Relaxed structures: BiSbTe3

Sheets with different numbers of layers were taken from layered BiSbTe3, stacked as in the bulk. Each sheet stands free in vacuum, and its atoms and in-plane lattice relaxed.

BiSbTe3 (Cm), relaxed in PBE+D3(BJ) (VASP):
{"group": "Cm", "cell": {"a": 20.22, "b": 4.328, "c": 14.166, "beta": 127.99}, "sites": [["Bi", "2a", 0.1994, 0, 0.2011], ["Bi", "2a", 0.2998, 0.5, 0.7972], ["Bi", "2a", 0.4686, 0, 0.1349], ["Sb", "2a", 0.0318, 0.5, 0.8641], ["Sb", "2a", 0.1335, 0, 0.467], ["Sb", "2a", 0.3675, 0.5, 0.5356], ["Te", "2a", 0.0006, 0, 0.9967], ["Te", "2a", 0.0523, 0, 0.7359], ["Te", "2a", 0.1108, 0.5, 0.592], ["Te", "2a", 0.1682, 0.5, 0.3391], ["Te", "2a", 0.218, 0.5, 0.065], ["Te", "2a", 0.2783, 0, 0.9294], ["Te", "2a", 0.3341, 0, 0.6635], ["Te", "2a", 0.3889, 0, 0.4092], ["Te", "2a", 0.4482, 0.5, 0.2693]]}

A sheet of BiSbTe3 (Cm), 1 layer, relaxed in PBE+D3(BJ) (VASP):
15
Lattice="11.3751 0.0037 0 -0.8101 4.2122 0 0 0 20.4588" pbc="T T F"
Te 4.966 0.955 6.48
Te 0.722 2.323 6.462
Te 8.13 3.748 6.522
Bi 2.445 0.47 8.19
Sb 9.729 1.871 8.221
Sb 5.718 3.284 8.202
Te 7.292 1.402 10.187
Te 3.296 2.818 10.22
Te 10.544 4.212 10.185
Sb 4.872 0.937 12.223
Bi 0.83 2.344 12.226
Bi 8.101 3.742 12.245
Te 5.604 3.262 13.95
Te 2.519 0.485 13.968
Te 9.754 1.876 14.012

A sheet of BiSbTe3 (Cm), 2 layers, relaxed in PBE+D3(BJ) (VASP):
30
Lattice="11.4093 0.0022 0 -0.8131 4.2278 0 0 0 30.4883" pbc="T T F"
Te 4.972 0.956 6.437
Te 0.718 2.33 6.436
Te 8.149 3.759 6.491
Bi 2.446 0.47 8.15
Sb 5.721 3.292 8.149
Sb 9.747 1.875 8.184
Te 7.293 1.403 10.133
Te 10.582 4.227 10.138
Te 3.307 2.828 10.185
Sb 4.879 0.938 12.181
Bi 0.83 2.352 12.175
Bi 8.115 3.753 12.158
Te 2.505 0.482 13.94
Te 9.763 1.878 13.932
Te 5.646 3.278 13.899
Te 7.328 1.409 16.576
Te 3.333 2.833 16.586
Te 10.544 4.22 16.55
Sb 4.927 0.948 18.297
Bi 0.83 2.352 18.302
Sb 8.132 3.756 18.282
Te 2.5 0.481 20.308
Te 9.741 1.873 20.251
Te 5.695 3.288 20.257
Bi 0.02 0.004 22.287
Bi 7.313 1.407 22.324
Sb 3.27 2.821 22.302
Te 4.807 0.925 24.023
Te 0.898 2.365 24.021
Te 8.159 3.761 24.074
